Relaxed structures: MgAl2N2

Films of MgAl2N2 with (11-20) faces were cut to different thicknesses. Each has the bulk's composition, and bare surfaces. Indices refer to the conventional cell of the ordered crystal (R-3m). The in-plane lattice was held at the bulk's, and all atoms relaxed.

The (11-20) surface of MgAl2N2 (R-3m), 4.5 Å film, relaxed in PBE (VASP):
15
Lattice="7.4293 0 0 -1.2343 5.0977 0 0 0 16.0282" pbc="T T F"
Mg -0.617 2.549 6.269
N 1.035 1.479 6.532
N 5.16 3.619 6.532
Al 2.422 0.296 6.553
Al 3.773 4.802 6.553
Mg 0 0 8.014
N 5.445 0.915 8.014
Al 1.68 2.528 8.014
Al 4.515 2.57 8.014
N 0.75 4.183 8.014
Al 2.422 0.296 9.475
N 1.035 1.479 9.496
N 5.16 3.619 9.496
Al 3.773 4.802 9.475
Mg -0.617 2.549 9.759

The (11-20) surface of MgAl2N2 (R-3m), 6.1 Å film, relaxed in PBE (VASP):
20
Lattice="7.4293 0 0 -1.2343 5.0977 0 0 0 17.5423" pbc="T T F"
Mg -0.617 2.549 6.546
Al 2.428 0.168 6.613
N 1.072 1.377 6.568
N 5.123 3.72 6.568
Al 3.767 4.93 6.613
Mg 0 0 7.795
N 5.613 1.129 7.907
N 0.582 3.969 7.907
Al 1.761 2.456 7.963
Al 4.434 2.642 7.963
Al 5.051 0.093 9.579
N 1.2 1.42 9.636
N 4.995 3.677 9.636
Al 1.144 5.005 9.579
Mg -0.617 2.549 9.747
Al 4.384 2.381 10.93
Al 1.811 2.717 10.93
Mg 0 0 10.996
N 5.74 1.171 10.975
N 0.455 3.926 10.975

The (11-20) surface of MgAl2N2 (R-3m), 7.6 Å film, relaxed in PBE (VASP):
25
Lattice="7.4293 0 0 -1.2343 5.0977 0 0 0 19.0564" pbc="T T F"
N 1.065 1.342 6.537
Mg -0.617 2.549 6.5
N 5.13 3.756 6.537
Al 2.418 0.134 6.616
Al 3.777 4.964 6.616
Mg 0 0 7.87
N 5.624 1.19 7.948
N 0.571 3.907 7.948
Al 1.771 2.396 7.956
Al 4.424 2.701 7.956
Al 5.041 0.129 9.528
N 1.151 1.362 9.528
Mg -0.617 2.549 9.528
N 5.044 3.736 9.528
Al 1.154 4.968 9.528
N 5.624 1.19 11.108
Al 1.771 2.396 11.1
Al 4.424 2.701 11.1
N 0.571 3.907 11.108
Mg 0 0 11.186
Al 2.418 0.134 12.441
Al 3.777 4.964 12.441
N 1.065 1.342 12.519
N 5.13 3.756 12.519
Mg -0.617 2.549 12.557

The (11-20) surface of MgAl2N2 (R-3m), 9.1 Å film, relaxed in PBE (VASP):
30
Lattice="7.4293 0 0 -1.2343 5.0977 0 0 0 20.5705" pbc="T T F"
Mg -0.617 2.549 6.53
Al 2.418 0.105 6.612
N 1.074 1.324 6.551
N 5.121 3.773 6.551
Al 3.777 4.992 6.612
Mg 0 0 7.859
N 5.627 1.22 7.925
N 0.568 3.878 7.925
Al 1.778 2.374 7.966
Al 4.417 2.723 7.966
Al 5.02 0.185 9.52
Al 1.175 4.912 9.52
N 1.149 1.3 9.558
Mg -0.617 2.549 9.575
N 5.046 3.797 9.558
Mg 0 0 10.996
N 5.663 1.249 11.012
N 0.532 3.849 11.012
Al 1.792 2.363 11.05
Al 4.403 2.734 11.05
Al 5.034 0.175 12.605
N 1.185 1.329 12.646
N 5.01 3.769 12.646
Al 1.161 4.923 12.605
Mg -0.617 2.549 12.711
Mg 0 0 14.041
N 5.738 1.224 14.02
Al 4.394 2.443 13.958
Al 1.801 2.654 13.958
N 0.457 3.873 14.02
